Relaxed structures: LaCuOSe

Biaxial strain was applied to LaCuOSe in the (110) plane. Positive strain is tensile. Indices refer to the conventional cell of the ordered crystal (P4/nmm). The atoms and the rest of the lattice relaxed, so that the only stress is the imposed one.

LaCuOSe (P4/nmm), relaxed in PBE (Quantum ESPRESSO) (doubtful):
{"group": "P4/nmm", "origin": 2, "cell": {"a": 4.075, "c": 8.833}, "sites": [["Cu", "2b", 0.25, 0.75, 0.5], ["La", "2c", 0.25, 0.25, 0.8598], ["O", "2a", 0.25, 0.75, 0], ["Se", "2c", 0.25, 0.25, 0.3311]]}

LaCuOSe (P4/nmm), -2% biaxial strain in the (110) plane, relaxed in PBE (Quantum ESPRESSO) (doubtful):
{"group": "Cmme", "cell": {"a": 5.65, "b": 5.863, "c": 8.666}, "sites": [["Cu", "4b", 0.25, 0, 0.5], ["La", "4g", 0, 0.25, 0.1419], ["O", "4a", 0.25, 0, 0], ["Se", "4g", 0, 0.25, 0.6697]]}

LaCuOSe (P4/nmm), -1% biaxial strain in the (110) plane, relaxed in PBE (Quantum ESPRESSO) (doubtful):
{"group": "Cmme", "cell": {"a": 5.708, "b": 5.812, "c": 8.754}, "sites": [["Cu", "4b", 0.25, 0, 0.5], ["La", "4g", 0, 0.25, 0.141], ["O", "4a", 0.25, 0, 0], ["Se", "4g", 0, 0.25, 0.6693]]}

LaCuOSe (P4/nmm), +1% biaxial strain in the (110) plane, relaxed in PBE (Quantum ESPRESSO) (doubtful):
{"group": "Cmme", "cell": {"a": 5.72, "b": 5.823, "c": 8.931}, "sites": [["Cu", "4b", 0.25, 0, 0.5], ["La", "4g", 0, 0.25, 0.861], ["O", "4a", 0.25, 0, 0], ["Se", "4g", 0, 0.25, 0.3318]]}

LaCuOSe (P4/nmm), +2% biaxial strain in the (110) plane, relaxed in PBE (Quantum ESPRESSO) (doubtful):
{"group": "Cmme", "cell": {"a": 5.675, "b": 5.881, "c": 9.019}, "sites": [["Cu", "4b", 0.25, 0, 0.5], ["La", "4g", 0, 0.25, 0.862], ["O", "4a", 0.25, 0, 0], ["Se", "4g", 0, 0.25, 0.3324]]}

LaCuOSe (P4/nmm), +2% biaxial strain in the (110) plane, other dimensions held, relaxed in PBE (Quantum ESPRESSO) (doubtful):
{"group": "Cmme", "cell": {"a": 5.766, "b": 5.881, "c": 9.019}, "sites": [["Cu", "4b", 0.25, 0, 0.5], ["La", "4g", 0, 0.25, 0.8631], ["O", "4a", 0.25, 0, 0], ["Se", "4g", 0, 0.25, 0.333]]}
